Relaxed structures: Cr5Te8

In Cr5Te8, every Cr atom was replaced by Ti, Fe or W. Each began in the structure of Cr5Te8, and the atoms and the lattice relaxed within its symmetry.

Cr5Te8 (C2/m), spin-polarized, relaxed in r2SCAN (VASP):
{"group": "C2/m", "cell": {"a": 12.369, "b": 7.927, "c": 9.175, "beta": 131.68}, "sites": [["Cr", "2a", 0, 0, 0], ["Cr", "4h", 0, 0.2656, 0.5], ["Cr", "4i", 0.2351, 0.5, 0.9908], ["Te", "4i", 0.0283, 0, 0.327], ["Te", "4i", 0.0454, 0.5, 0.3341], ["Te", "8j", 0.2119, 0.2453, 0.1689]]}

Cr5Te8 (C2/m), spin-polarized, relaxed in AM05 (SIESTA):
{"group": "C2/m", "cell": {"a": 12.045, "b": 7.735, "c": 8.958, "beta": 131.66}, "sites": [["Cr", "2a", 0, 0, 0], ["Cr", "4h", 0, 0.2708, 0.5], ["Cr", "4i", 0.2344, 0.5, 0.9851], ["Te", "4i", 0.0326, 0, 0.3314], ["Te", "4i", 0.0538, 0.5, 0.3343], ["Te", "8j", 0.209, 0.2507, 0.1709]]}

Ti5Te8 (C2/m), relaxed in AM05 (SIESTA):
{"group": "C2/m", "cell": {"a": 12.737, "b": 7.646, "c": 9.142, "beta": 133.88}, "sites": [["Te", "4i", 0.0451, 0, 0.3401], ["Te", "4i", 0.0523, 0.5, 0.3299], ["Te", "8j", 0.2036, 0.261, 0.1722], ["Ti", "2a", 0, 0, 0], ["Ti", "4h", 0, 0.2733, 0.5], ["Ti", "4i", 0.2477, 0.5, 0.9803]]}

W5Te8 (C2/m), relaxed in PBEsol (Quantum ESPRESSO):
{"group": "C2/m", "cell": {"a": 12.381, "b": 7.71, "c": 8.78, "beta": 133.84}, "sites": [["Te", "4i", 0.0008, 0, 0.3096], ["Te", "4i", 0.1061, 0.5, 0.8343], ["Te", "8j", 0.1984, 0.2676, 0.2428], ["W", "2a", 0, 0, 0], ["W", "4h", 0, 0.304, 0.5], ["W", "4i", 0.1907, 0.5, 0.4901]]}

W5Te8 (C2/m), relaxed in AM05 (SIESTA):
{"group": "C2/m", "cell": {"a": 12.326, "b": 7.697, "c": 8.849, "beta": 133.51}, "sites": [["Te", "4i", 0.0017, 0, 0.6933], ["Te", "4i", 0.1059, 0.5, 0.832], ["Te", "8j", 0.1975, 0.2691, 0.243], ["W", "2a", 0, 0, 0], ["W", "4h", 0, 0.305, 0.5], ["W", "4i", 0.191, 0.5, 0.4928]]}

W5Te8 (C2/m), held on the lattice of Cr5Te8, relaxed in r2SCAN (VASP):
{"group": "C2/m", "cell": {"a": 12.375, "b": 7.927, "c": 9.177, "beta": 131.71}, "sites": [["Te", "4i", 0.0008, 0, 0.6994], ["Te", "4i", 0.0912, 0.5, 0.3651], ["Te", "8j", 0.2054, 0.2638, 0.1604], ["W", "2a", 0, 0, 0], ["W", "4h", 0, 0.3039, 0.5], ["W", "4i", 0.2004, 0.5, 0.903]]}

W5Te8 (C2/m), held on the lattice of Cr5Te8, relaxed in PBEsol (Quantum ESPRESSO):
{"group": "C2/m", "cell": {"a": 11.886, "b": 7.765, "c": 8.915, "beta": 131.12}, "sites": [["Te", "4i", 0.0033, 0, 0.3076], ["Te", "4i", 0.1016, 0.5, 0.3695], ["Te", "8j", 0.2026, 0.2697, 0.1612], ["W", "2a", 0, 0, 0], ["W", "4h", 0, 0.3005, 0.5], ["W", "4i", 0.2001, 0.5, 0.9056]]}

W5Te8 (C2/m), held on the lattice of Cr5Te8, relaxed in AM05 (SIESTA):
{"group": "C2/m", "cell": {"a": 12.045, "b": 7.735, "c": 8.958, "beta": 131.66}, "sites": [["Te", "4i", 0.0029, 0, 0.3061], ["Te", "4i", 0.1043, 0.5, 0.3742], ["Te", "8j", 0.2017, 0.2698, 0.1594], ["W", "2a", 0, 0, 0], ["W", "4h", 0, 0.3016, 0.5], ["W", "4i", 0.1965, 0.5, 0.8998]]}
